Relaxed structures: Sc3Al2GaN6

In Sc3Al2GaN6, every Ga atom was replaced by B, Y or In. Each began in the structure of Sc3Al2GaN6, and the atoms and the lattice relaxed within its symmetry.

Sc3Al2InN6 (C2/m), held on the lattice of Sc3Al2GaN6, relaxed in PBEsol:
{"group": "C2/m", "cell": {"a": 9.701, "b": 4.308, "c": 6.119, "beta": 108.9}, "sites": [["Al", "4i", 0.1705, 0.5, 0.3415], ["In", "2a", 0, 0, 0], ["N", "2b", 0, 0.5, 0], ["N", "2d", 0, 0.5, 0.5], ["N", "4i", 0.174, 0, 0.3503], ["N", "4i", 0.18, 0, 0.8224], ["Sc", "2c", 0, 0, 0.5], ["Sc", "4i", 0.1676, 0.5, 0.831]]}
